Computed properties of Ca2RhAl (R3m)

The starting structure is a calculated one from the Alexandria database (agm004160151).

Method
The geometry is from r2SCAN (VASP, 450 eV cutoff) under symmetry constraints. Values from PBEsol (GPAW) and the machine-learned potential PET-OMAD-S follow a separate relaxation.

Computing times, on virtual CPUs of a shared Intel Xeon server
Method | k-points | One run
r2SCAN (VASP) | 10×10×10 | not given
r2SCAN (GPAW) | 10×10×10 | 4.8 min on 8 CPUs
PBEsol (GPAW) | 10×10×10 | 4.4 min on 2 CPUs
MVS (VASP) | 10×10×10 | not given
PET-OMAD-S | n/a | under 1 s on 1 CPU
PBEsol+DMFT (w2dynamics) | 10×10×10 | not given
One run is the wall time to compute the 4-atom cell from scratch, at fixed geometry with those k-points, plus any analysis of its bands, orbitals and charges, which differs between methods. DMFT's k-points and times are for primitive cells, which can have fewer atoms, and one run covers its bands and all the iterations of its loop.

The Fermi velocity is from interpolated bands, which at times puts it 10 to 20% too low. The density of states is a broadened average over interpolated bands, and can be 20% or more from the value at the Fermi level itself.

Structure
The crystal is trigonal (R3m). Its primitive cell in POSCAR format:
Ca2RhAl
1.0
-4.1818 0 0
2.0909 -3.6215 0
2.0909 1.2072 7.629
Al Ca Rh
1 2 1
Direct
0.4863 0.2431 0.7294
0.9979 0.9989 0.9968
0.6418 0.8209 0.4627
0.1542 0.5771 0.7313

Properties
Property | Method and value
Formation energy (eV/atom) | r2SCAN gives −0.499, PBEsol gives −0.426, PET-OMAD-S gives −0.464
Volume per atom (Å³) | r2SCAN gives 28.88, PBEsol gives 27.94, PET-OMAD-S gives 28.40
Bulk modulus (GPa) | PET-OMAD-S gives 32
Density of states at E_F (states/eV per atom) | r2SCAN gives 0.63, PBEsol gives 0.68
Mean Fermi velocity (10⁵ m/s) | r2SCAN gives 4.6, PBEsol gives 4.2

It has no band gap in r2SCAN. With 13×13×13 k-points in place of 10×10×10, r2SCAN gives a mean Fermi velocity of 5.1 × 10⁵ m/s. Dynamical mean-field theory (PBEsol+DMFT in w2dynamics; U = 4.5 eV and J = 0.67 eV on Rh d) describes the paramagnet at 600 K. Such results depend on U and J. The paramagnet is a Fermi liquid. It has a mass enhancement of 1.0 and no large unscreened d moment.

Stability
At 0 K, PET-OMAD-S finds no imaginary vibration in a supercell of 16 atoms.